Relaxed structures: Pd2GeSi

Films of Pd2GeSi with (010) faces were cut to different thicknesses. Each has the bulk's composition, and bare surfaces. Indices refer to the conventional cell of the ordered crystal (Pmc21). The in-plane lattice was held at the bulk's, and all atoms relaxed.

The (010) surface of Pd2GeSi (Pmc21), 6.3 Å film, relaxed in PBE:
8
Lattice="5.7635 0 0 0 3.4976 0 0 0 18.4417" pbc="T T F"
Pd 5.697 1.749 6.699
Ge 3.899 0 7.099
Si 1.894 1.749 8.063
Pd 0.038 0 8.905
Pd 2.919 0 9.536
Si 4.775 1.749 10.378
Ge 1.017 0 11.343
Pd 2.815 1.749 11.742

The (010) surface of Pd2GeSi (Pmc21), 12.5 Å film, relaxed in PBE:
16
Lattice="5.7635 0 0 0 3.4976 0 0 0 24.695" pbc="T T F"
Pd 5.682 1.749 6.7
Ge 3.86 0 7.057
Si 1.896 1.749 8.024
Pd 0.016 0 8.902
Pd 2.927 0 9.553
Si 4.693 1.749 10.284
Ge 1.069 0 11.232
Pd 2.91 1.749 11.964
Pd 0.029 1.749 12.731
Ge 3.951 0 13.463
Si 1.812 1.749 14.411
Pd 0.045 0 15.142
Pd 2.898 0 15.793
Si 4.778 1.749 16.671
Ge 0.978 0 17.638
Pd 2.8 1.749 17.995

The (010) surface of Pd2GeSi (Pmc21), 18.8 Å film, relaxed in PBE:
24
Lattice="5.7635 0 0 0 3.4976 0 0 0 30.9483" pbc="T T F"
Pd 5.68 1.749 6.678
Ge 3.84 0 7.029
Si 1.892 1.749 8.003
Pd 0.007 0 8.878
Pd 2.916 0 9.534
Si 4.686 1.749 10.253
Ge 1.054 0 11.215
Pd 2.905 1.749 11.94
Pd 0.02 1.749 12.73
Ge 3.943 0 13.434
Si 1.83 1.749 14.373
Pd 0.045 0 15.13
Pd 2.927 0 15.818
Si 4.712 1.749 16.575
Ge 1.061 0 17.514
Pd 2.902 1.749 18.219
Pd 0.023 1.749 19.008
Ge 3.936 0 19.733
Si 1.804 1.749 20.695
Pd 0.034 0 21.414
Pd 2.889 0 22.07
Si 4.774 1.749 22.945
Ge 0.958 0 23.919
Pd 2.798 1.749 24.27
